Relaxed structures: Li2CuO2

Films of Li2CuO2 with (010) faces were cut to different thicknesses. Each has the bulk's composition, and bare surfaces. The in-plane lattice was held at the bulk's, and all atoms relaxed.

Li2CuO2 (Immm), spin-polarized, relaxed in LDA (VASP):
{"group": "Immm", "cell": {"a": 2.835, "b": 3.624, "c": 9.039}, "sites": [["Cu", "2d", 0, 0.5, 0], ["Li", "4j", 0, 0.5, 0.2923], ["O", "4i", 0, 0, 0.3557]]}

The (010) surface of Li2CuO2 (Immm), 3.6 Å film, spin-polarized, relaxed in LDA (VASP):
10
Lattice="9.0391 0 0 0 2.8349 0 0 0 14.8123" pbc="T T F"
Li 2.441 0 6.501
Li 6.598 0 6.501
Cu 0 0 6.553
O 1.299 1.417 6.601
O 7.741 1.417 6.601
O 3.221 0 8.211
O 5.818 0 8.211
Li 2.079 1.417 8.311
Cu 4.52 1.417 8.259
Li 6.96 1.417 8.311

The (010) surface of Li2CuO2 (Immm), 5.4 Å film, spin-polarized, relaxed in LDA (VASP):
15
Lattice="9.0391 0 0 0 2.8349 0 0 0 16.6245" pbc="T T F"
Cu 0 0 6.449
Li 2.457 0 6.541
Li 6.583 0 6.541
O 1.306 1.417 6.505
O 7.733 1.417 6.505
O 3.202 0 8.312
O 5.837 0 8.312
Li 1.832 1.417 8.312
Cu 4.52 1.417 8.312
Li 7.207 1.417 8.312
Li 2.457 0 10.084
Li 6.583 0 10.084
O 1.306 1.417 10.12
O 7.733 1.417 10.12
Cu 0 0 10.176

The (010) surface of Li2CuO2 (Immm), 7.2 Å film, spin-polarized, relaxed in LDA (VASP):
20
Lattice="9.0391 0 0 0 2.8349 0 0 0 18.4368" pbc="T T F"
Cu 0 0 6.475
Li 2.449 0 6.533
Li 6.59 0 6.533
O 1.298 1.417 6.528
O 7.741 1.417 6.528
O 3.205 0 8.267
O 5.834 0 8.267
Li 1.853 1.417 8.338
Cu 4.52 1.417 8.276
Li 7.186 1.417 8.338
Li 2.667 0 10.099
Li 6.372 0 10.099
Cu 0 0 10.16
O 1.314 1.417 10.17
O 7.725 1.417 10.17
O 3.222 0 11.909
O 5.817 0 11.909
Li 2.071 1.417 11.904
Li 6.968 1.417 11.904
Cu 4.52 1.417 11.961
